Relaxed structures: Ge4SSeTe2

In Ge4SSeTe2, every Ge atom was replaced by Sn or Pb. Each began in the structure of Ge4SSeTe2, and the atoms and the lattice relaxed within its symmetry.

Ge4SSeTe2 (P2/m), unstable to distortion according to a learned potential, relaxed in PBE:
{"group": "P2/m", "cell": {"a": 7.069, "b": 4.095, "c": 7.096, "beta": 109.55}, "sites": [["Ge", "2m", 0.227, 0, 0.2375], ["Ge", "2n", 0.2299, 0.5, 0.7484], ["S", "1b", 0, 0.5, 0], ["Se", "1c", 0, 0, 0.5], ["Te", "1d", 0.5, 0, 0], ["Te", "1h", 0.5, 0.5, 0.5]]}

Sn4SSeTe2 (P2/m), relaxed in PBE:
{"group": "P2/m", "cell": {"a": 7.54, "b": 4.372, "c": 7.571, "beta": 109.54}, "sites": [["S", "1b", 0, 0.5, 0], ["Se", "1c", 0, 0, 0.5], ["Sn", "2m", 0.2268, 0, 0.2373], ["Sn", "2n", 0.2294, 0.5, 0.7481], ["Te", "1d", 0.5, 0, 0], ["Te", "1h", 0.5, 0.5, 0.5]]}

Pb4SSeTe2 (P2/m), relaxed in PBE:
{"group": "P2/m", "cell": {"a": 7.762, "b": 4.481, "c": 7.766, "beta": 109.44}, "sites": [["Pb", "2m", 0.2382, 0, 0.228], ["Pb", "2n", 0.2518, 0.5, 0.7696], ["S", "1b", 0, 0.5, 0], ["Se", "1d", 0.5, 0, 0], ["Te", "1c", 0, 0, 0.5], ["Te", "1h", 0.5, 0.5, 0.5]]}

Sn4SSeTe2 (P2/m), held on the lattice of Ge4SSeTe2, relaxed in PBE:
{"group": "P2/m", "cell": {"a": 7.069, "b": 4.095, "c": 7.096, "beta": 109.55}, "sites": [["S", "1b", 0, 0.5, 0], ["Se", "1c", 0, 0, 0.5], ["Sn", "2m", 0.2241, 0, 0.2358], ["Sn", "2n", 0.2276, 0.5, 0.7481], ["Te", "1d", 0.5, 0, 0], ["Te", "1h", 0.5, 0.5, 0.5]]}
